Relaxed structures: Fe3Ir3Co8

A uniaxial stress strained Fe3Ir3Co8 along [010]. Positive strain is tensile. Indices refer to the conventional cell of the ordered crystal (Cmmm). On the tetragonal axes of the simpler crystal in which Fe and Ir aren't told apart, [010] is of the type <001>. The atoms and the rest of the lattice relaxed, so that the only stress is the imposed one.

Fe3Ir3Co8 (Cmmm), spin-polarized, relaxed in PBEsol:
{"group": "Cmmm", "cell": {"a": 3.602, "b": 24.824, "c": 3.57}, "sites": [["Co", "4i", 0, 0.1386, 0], ["Co", "4i", 0, 0.4266, 0], ["Co", "4j", 0, 0.0732, 0.5], ["Co", "4j", 0, 0.3605, 0.5], ["Fe", "2a", 0, 0, 0], ["Fe", "4j", 0, 0.2108, 0.5], ["Ir", "2c", 0, 0.5, 0.5], ["Ir", "4i", 0, 0.2884, 0]]}

Fe3Ir3Co8 (Cmmm), -3% uniaxial strain along [010], spin-polarized, relaxed in PBEsol:
{"group": "Cmmm", "cell": {"a": 3.636, "b": 24.08, "c": 3.608}, "sites": [["Co", "4i", 0, 0.1385, 0], ["Co", "4i", 0, 0.4267, 0], ["Co", "4j", 0, 0.0732, 0.5], ["Co", "4j", 0, 0.3608, 0.5], ["Fe", "2a", 0, 0, 0], ["Fe", "4j", 0, 0.2109, 0.5], ["Ir", "2c", 0, 0.5, 0.5], ["Ir", "4i", 0, 0.2887, 0]]}

Fe3Ir3Co8 (Cmmm), -3% uniaxial strain along [010], spin-polarized, relaxed in r2SCAN (doubtful):
{"group": "Cmmm", "cell": {"a": 3.67, "b": 24.78, "c": 3.666}, "sites": [["Co", "4i", 0, 0.1366, 0], ["Co", "4i", 0, 0.4269, 0], ["Co", "4j", 0, 0.0735, 0.5], ["Co", "4j", 0, 0.3621, 0.5], ["Fe", "2a", 0, 0, 0], ["Fe", "4j", 0, 0.209, 0.5], ["Ir", "2c", 0, 0.5, 0.5], ["Ir", "4i", 0, 0.2897, 0]]}

Fe3Ir3Co8 (Cmmm), -1.5% uniaxial strain along [010], spin-polarized, relaxed in PBEsol:
{"group": "Cmmm", "cell": {"a": 3.618, "b": 24.452, "c": 3.589}, "sites": [["Co", "4i", 0, 0.1386, 0], ["Co", "4i", 0, 0.4267, 0], ["Co", "4j", 0, 0.0732, 0.5], ["Co", "4j", 0, 0.3606, 0.5], ["Fe", "2a", 0, 0, 0], ["Fe", "4j", 0, 0.2109, 0.5], ["Ir", "2c", 0, 0.5, 0.5], ["Ir", "4i", 0, 0.2885, 0]]}

Fe3Ir3Co8 (Cmmm), -1.5% uniaxial strain along [010], spin-polarized, relaxed in r2SCAN (doubtful):
{"group": "Cmmm", "cell": {"a": 3.644, "b": 25.163, "c": 3.642}, "sites": [["Co", "4i", 0, 0.1368, 0], ["Co", "4i", 0, 0.4268, 0], ["Co", "4j", 0, 0.0736, 0.5], ["Co", "4j", 0, 0.3619, 0.5], ["Fe", "2a", 0, 0, 0], ["Fe", "4j", 0, 0.2091, 0.5], ["Ir", "2c", 0, 0.5, 0.5], ["Ir", "4i", 0, 0.2895, 0]]}

Fe3Ir3Co8 (Cmmm), +1.5% uniaxial strain along [010], spin-polarized, relaxed in PBEsol:
{"group": "Cmmm", "cell": {"a": 3.587, "b": 25.197, "c": 3.554}, "sites": [["Co", "4i", 0, 0.1386, 0], ["Co", "4i", 0, 0.4266, 0], ["Co", "4j", 0, 0.0733, 0.5], ["Co", "4j", 0, 0.3605, 0.5], ["Fe", "2a", 0, 0, 0], ["Fe", "4j", 0, 0.2106, 0.5], ["Ir", "2c", 0, 0.5, 0.5], ["Ir", "4i", 0, 0.2883, 0]]}

Fe3Ir3Co8 (Cmmm), +1.5% uniaxial strain along [010], spin-polarized, relaxed in r2SCAN (doubtful):
{"group": "Cmmm", "cell": {"a": 3.602, "b": 25.93, "c": 3.6}, "sites": [["Co", "4i", 0, 0.137, 0], ["Co", "4i", 0, 0.427, 0], ["Co", "4j", 0, 0.0736, 0.5], ["Co", "4j", 0, 0.3619, 0.5], ["Fe", "2a", 0, 0, 0], ["Fe", "4j", 0, 0.2091, 0.5], ["Ir", "2c", 0, 0.5, 0.5], ["Ir", "4i", 0, 0.2893, 0]]}

Fe3Ir3Co8 (Cmmm), +3% uniaxial strain along [010], spin-polarized, relaxed in PBEsol:
{"group": "Cmmm", "cell": {"a": 3.573, "b": 25.569, "c": 3.538}, "sites": [["Co", "4i", 0, 0.1385, 0], ["Co", "4i", 0, 0.4266, 0], ["Co", "4j", 0, 0.0734, 0.5], ["Co", "4j", 0, 0.3605, 0.5], ["Fe", "2a", 0, 0, 0], ["Fe", "4j", 0, 0.2104, 0.5], ["Ir", "2c", 0, 0.5, 0.5], ["Ir", "4i", 0, 0.2882, 0]]}

Fe3Ir3Co8 (Cmmm), +3% uniaxial strain along [010], spin-polarized, relaxed in r2SCAN:
{"group": "Cmmm", "cell": {"a": 3.586, "b": 26.313, "c": 3.582}, "sites": [["Co", "4i", 0, 0.1369, 0], ["Co", "4i", 0, 0.4271, 0], ["Co", "4j", 0, 0.0735, 0.5], ["Co", "4j", 0, 0.3619, 0.5], ["Fe", "2a", 0, 0, 0], ["Fe", "4j", 0, 0.2092, 0.5], ["Ir", "2c", 0, 0.5, 0.5], ["Ir", "4i", 0, 0.2893, 0]]}

Fe3Ir3Co8 (Cmmm), +3% uniaxial strain along [010], other dimensions held, spin-polarized, relaxed in PBEsol:
{"group": "Cmmm", "cell": {"a": 3.602, "b": 25.569, "c": 3.57}, "sites": [["Co", "4i", 0, 0.1384, 0], ["Co", "4i", 0, 0.4266, 0], ["Co", "4j", 0, 0.0735, 0.5], ["Co", "4j", 0, 0.3606, 0.5], ["Fe", "2a", 0, 0, 0], ["Fe", "4j", 0, 0.2103, 0.5], ["Ir", "2c", 0, 0.5, 0.5], ["Ir", "4i", 0, 0.2882, 0]]}

Fe3Ir3Co8 (Cmmm), +3% uniaxial strain along [010], other dimensions held, spin-polarized, relaxed in r2SCAN:
{"group": "Cmmm", "cell": {"a": 3.622, "b": 26.313, "c": 3.619}, "sites": [["Co", "4i", 0, 0.137, 0], ["Co", "4i", 0, 0.4272, 0], ["Co", "4j", 0, 0.0735, 0.5], ["Co", "4j", 0, 0.3618, 0.5], ["Fe", "2a", 0, 0, 0], ["Fe", "4j", 0, 0.2093, 0.5], ["Ir", "2c", 0, 0.5, 0.5], ["Ir", "4i", 0, 0.2895, 0]]}
